Relaxed structures: BaSrTiS4

In BaSrTiS4, one Sr atom in 4 was replaced by Y, Ag or Bi. All runs used one cell of 28 atoms, in which the atoms and the lattice relaxed.

BaSrTiS4 (P21/m), relaxed in r2SCAN (VASP):
{"group": "P2_1/m", "cell": {"a": 6.868, "b": 6.783, "c": 8.668, "beta": 108.32}, "sites": [["Ba", "2e", 0.2243, 0.75, 0.4305], ["S", "2e", 0.0789, 0.25, 0.3589], ["S", "2e", 0.095, 0.25, 0.9286], ["S", "4f", 0.4977, 0.5039, 0.2492], ["Sr", "2e", 0.281, 0.75, 0.9513], ["Ti", "2e", 0.2762, 0.25, 0.1927]]}

Y substituting for Sr in BaSrTiS4 (P21/m), 1 in 4, spin-polarized, relaxed in r2SCAN (VASP):
28
Lattice="4.1939 0 8.1707 -6.8477 6.7511 -0.0289 -6.8477 -6.7511 -0.0289" pbc="T T T"
Sr -8.891 1.668 0.378
Sr -2.043 1.708 0.407
S -7.642 -1.688 0.637
S -7.438 5.063 0.589
Ti -5.481 -5.076 1.491
Ti -5.481 1.7 1.491
S -10.974 -0.09 1.811
S -4.126 3.466 1.84
S -4.084 -3.372 1.973
S -4.084 -0.003 1.973
S -7.236 1.703 2.924
S -0.388 1.673 2.953
Ba -6.385 -1.688 3.538
Ba -6.441 5.063 3.502
Ba -3.098 -5.029 4.609
Ba -3.098 1.654 4.609
S -2.345 -1.688 5.188
S -8.918 -1.688 5.256
S -5.341 3.339 6.121
S 1.506 0.036 6.15
S -5.584 -3.341 6.256
S -5.584 -0.034 6.256
Ti -3.95 5.063 6.591
Ti -4.085 -1.688 6.67
S -1.838 -5.042 7.5
S -1.838 1.666 7.5
Y -7.545 -1.688 7.664
Sr -0.613 -1.688 7.703

Y substituting for Sr in BaSrTiS4 (P21/m), 1 in 4, spin-polarized, relaxed in PBEsol (VASP):
28
Lattice="4.1231 0 8.0751 -6.7492 6.554 -0.0198 -6.7492 -6.554 -0.0198" pbc="T T T"
Sr -8.739 1.629 0.398
Sr -1.989 1.648 0.418
S -7.534 -1.638 0.644
S -7.393 4.915 0.603
Ti -5.383 -4.94 1.489
Ti -5.383 1.663 1.489
S -10.772 -0.121 1.842
S -4.023 3.398 1.862
S -4.001 -3.241 1.96
S -4.001 -0.036 1.96
S -0.376 1.625 2.949
S -7.125 1.652 2.929
Ba -6.305 -1.638 3.503
Ba -6.36 4.915 3.47
Ba -3.056 -4.885 4.557
Ba -3.056 1.608 4.557
S -2.325 -1.638 5.116
S -8.828 -1.638 5.187
S -5.312 3.218 6.04
S 1.437 0.059 6.06
S -5.543 -3.275 6.178
S -5.543 -0.002 6.178
Ti -3.926 4.915 6.517
Ti -4.055 -1.638 6.59
S -1.791 -4.989 7.399
S -1.791 1.712 7.399
Y -7.458 -1.638 7.599
Sr -0.625 -1.638 7.606

Ag substituting for Sr in BaSrTiS4 (P21/m), 1 in 4, spin-polarized, relaxed in r2SCAN (VASP):
28
Lattice="4.0457 0.0991 8.2134 -6.6954 6.8545 0.1018 -6.7617 -6.9203 -0.0288" pbc="T T T"
Sr -8.897 1.539 0.437
Sr -1.963 2.013 0.455
S -7.671 -1.72 0.639
S -7.298 4.723 0.691
Ti -5.422 1.742 1.513
Ti -5.355 -5.059 1.734
S -4.176 3.633 1.772
S -3.942 0.131 2.029
S -4.016 -3.287 2.148
S -10.716 0.103 2.425
S -7.136 1.653 2.97
S -0.458 1.804 3.046
Ba -6.35 -1.574 3.547
Ba -6.325 5.347 3.649
Ba -3.123 1.777 4.701
Ba -2.957 -4.937 4.777
S -2.355 -1.67 5.313
S -8.864 -1.978 5.393
S -5.426 0.171 6.105
S -5.574 -3.317 6.211
S -5.383 3.556 6.239
S 1.575 0.144 6.354
Ti -4.184 -1.575 6.684
Ti -3.895 5.151 6.782
S -1.962 1.445 7.599
Ag -1.05 4.203 7.618
S -1.78 -4.878 7.759
Sr -0.714 -1.597 7.86

Ag substituting for Sr in BaSrTiS4 (P21/m), 1 in 4, spin-polarized, relaxed in PBEsol (VASP):
28
Lattice="3.9014 0.1175 8.1299 -6.5452 6.6938 0.1617 -6.6021 -6.7508 -0.0058" pbc="T T T"
Sr -8.72 1.506 0.477
Sr -1.911 1.997 0.477
S -7.512 -1.667 0.682
S -7.152 4.466 0.743
Ti -5.312 1.738 1.524
Ti -5.196 -4.902 1.796
S -4.07 3.618 1.778
S -3.83 0.139 2.046
S -3.851 -3.154 2.208
S -10.435 0.093 2.54
S -6.986 1.621 3.009
S -0.458 1.799 3.065
Ba -6.224 -1.521 3.536
Ba -6.234 5.23 3.657
Ba -3.104 1.763 4.679
Ba -2.862 -4.822 4.796
S -2.339 -1.592 5.273
S -8.703 -1.891 5.373
S -5.413 0.219 6.065
S -5.511 -3.24 6.162
S -5.358 3.466 6.182
S 1.483 0.186 6.318
Ti -4.15 -1.497 6.646
Ti -3.862 5.023 6.764
S -1.986 1.388 7.537
Ag -1.098 4.027 7.53
S -1.725 -4.704 7.736
Sr -0.732 -1.534 7.819

Bi substituting for Sr in BaSrTiS4 (P21/m), 1 in 4, spin-polarized, relaxed in r2SCAN (VASP):
28
Lattice="4.0542 0 8.2395 -6.813 6.8543 0.0688 -6.813 -6.8543 0.0688" pbc="T T T"
Sr -2.113 1.989 0.399
Sr -8.926 1.438 0.468
S -7.783 -1.714 0.611
S -7.417 5.141 0.662
Ti -5.465 -5.079 1.69
Ti -5.465 1.652 1.69
S -4.038 -3.396 2.121
S -4.038 -0.031 2.121
S -4.168 3.434 2.182
S -10.981 -0.007 2.251
S -7.291 1.609 3.024
S -0.478 1.818 2.955
Ba -6.462 -1.714 3.557
Ba -6.439 5.141 3.672
Ba -3.041 -5.091 4.772
Ba -3.041 1.664 4.772
S -2.273 -1.714 5.334
S -9.064 -1.714 5.47
S -5.443 -3.455 6.096
S -5.443 0.028 6.096
S 1.389 0.019 6.281
S -5.424 3.408 6.349
Ti -4.145 -1.714 6.634
Ti -4.089 5.141 6.764
S -1.942 -4.937 7.761
S -1.942 1.51 7.761
Bi -7.726 -1.714 7.862
Sr -0.757 -1.714 7.926

Bi substituting for Sr in BaSrTiS4 (P21/m), 1 in 4, spin-polarized, relaxed in PBEsol (VASP):
28
Lattice="3.953 0 8.1437 -6.6752 6.667 0.0839 -6.6752 -6.667 0.0839" pbc="T T T"
Sr -2.058 1.865 0.408
Sr -8.733 1.468 0.491
S -7.614 -1.667 0.657
S -7.308 5 0.674
Ti -5.343 -4.935 1.693
Ti -5.343 1.602 1.693
S -3.915 -3.272 2.134
S -3.915 -0.061 2.134
S -4.049 3.384 2.126
S -10.724 -0.05 2.21
S -7.144 1.597 3.044
S -0.469 1.737 2.96
Ba -6.34 -1.667 3.544
Ba -6.341 5 3.626
Ba -3.003 -4.948 4.739
Ba -3.003 1.615 4.739
S -2.264 -1.667 5.266
S -8.89 -1.667 5.389
S -5.43 -3.384 6.087
S -5.43 0.05 6.087
S 1.309 0.047 6.162
S -5.366 3.286 6.246
Ti -4.103 -1.667 6.601
Ti -4.024 5 6.678
S -1.891 -4.832 7.669
S -1.891 1.498 7.669
Bi -7.528 -1.667 7.801
Sr -0.754 -1.667 7.834
